Relaxed structures: Ta2Pt4Ni3

The outermost plane of Ni on both faces of a (001) film of Ta2Pt4Ni3 was replaced by Cu, Ru or Pd. The film has 9 atoms in its cell. They relaxed, at the in-plane lattice that an earlier step gave it.

A (001) film of Ta2Pt4Ni3, about 8 Å thick (on the ordered crystal's own axes), relaxed in PBEsol:
9
Lattice="3.8251 0 0 -1.9126 4.3319 0 0 0 19.7654" pbc="T T F"
Ni 1.913 0.139 6.665
Pt 0 1.963 7.316
Ta 1.913 3.614 8.087
Pt 1.913 1.058 9.08
Ni 0 2.716 9.883
Pt 0 0.043 10.686
Ta 1.913 1.818 11.678
Pt 0 3.47 12.45
Ni 0 0.962 13.1

A (001) film of Ta2Pt4Ni3, about 8 Å thick (on the ordered crystal's own axes), with Cu for the outermost Ni, relaxed in PBEsol:
9
Lattice="3.8251 0 0 -1.9126 4.3319 0 0 0 19.4354" pbc="T T F"
Cu 1.913 0.178 6.372
Pt 0 1.976 7.15
Ta 1.913 3.581 7.96
Pt 1.913 1.03 8.901
Ni 0 2.716 9.718
Pt 0 0.07 10.535
Ta 1.913 1.851 11.475
Pt 0 3.456 12.286
Cu 0 0.923 13.064

A (001) film of Ta2Pt4Ni3, about 8 Å thick (on the ordered crystal's own axes), with Ru for the outermost Ni, relaxed in PBEsol:
9
Lattice="3.8251 0 0 -1.9126 4.3319 0 0 0 19.4354" pbc="T T F"
Ru 1.913 0.051 6.408
Pt 0 1.902 7.098
Ta 1.913 3.612 7.895
Pt 1.913 1.056 8.905
Ni 0 2.716 9.718
Pt 0 0.044 10.53
Ta 1.913 1.82 11.54
Pt 0 3.531 12.337
Ru 0 1.05 13.027

A (001) film of Ta2Pt4Ni3, about 8 Å thick (on the ordered crystal's own axes), with Pd for the outermost Ni, relaxed in PBEsol:
9
Lattice="3.8251 0 0 -1.9126 4.3319 0 0 0 19.4354" pbc="T T F"
Pd 1.913 0.163 6.252
Pt 0 1.947 7.2
Ta 1.913 3.609 7.913
Pt 1.913 1.054 8.936
Ni 0 2.716 9.718
Pt 0 0.046 10.5
Ta 1.913 1.824 11.522
Pt 0 3.485 12.235
Pd 0 0.938 13.183
